Relaxed structures: Ca3MoO6

In Ca3MoO6, a fraction x of the Mo atoms was replaced by W. Every composition used one cell of 20 atoms with 2 of these sites, and the atoms and the lattice relaxed.

Ca3MoO6 (R-3), relaxed in PBEsol (VASP):
{"group": "R-3", "cell": {"a": 9.315, "c": 10.906}, "sites": [["Ca", "18f", 0.0426, 0.27, 0.2044], ["Mo", "3a", 0, 0, 0], ["Mo", "3b", 0, 0, 0.5], ["O", "18f", 0.0267, 0.1783, 0.8959], ["O", "18f", 0.0272, 0.1857, 0.4034]]}

Ca3MoO6 (R-3), relaxed in r2SCAN (VASP):
{"group": "R-3", "cell": {"a": 9.373, "c": 10.966}, "sites": [["Ca", "18f", 0.0422, 0.27, 0.2047], ["Mo", "3a", 0, 0, 0], ["Mo", "3b", 0, 0, 0.5], ["O", "18f", 0.0265, 0.1775, 0.8963], ["O", "18f", 0.0267, 0.1848, 0.4038]]}

Ca6MoWO12 (R-3), relaxed in PBEsol (VASP):
{"group": "R-3", "cell": {"a": 9.319, "c": 10.946}, "sites": [["Ca", "18f", 0.0425, 0.2703, 0.2054], ["Mo", "3b", 0, 0, 0.5], ["O", "18f", 0.0267, 0.1786, 0.8955], ["O", "18f", 0.0271, 0.1857, 0.4037], ["W", "3a", 0, 0, 0]]}

Ca3WO6 (R-3), relaxed in HSE06 (VASP):
{"group": "R-3", "cell": {"a": 9.375, "c": 11.013}, "sites": [["Ca", "18f", 0.0412, 0.2693, 0.2062], ["O", "18f", 0.0262, 0.1768, 0.8966], ["O", "18f", 0.0283, 0.1848, 0.4043], ["W", "3a", 0, 0, 0], ["W", "3b", 0, 0, 0.5]]}
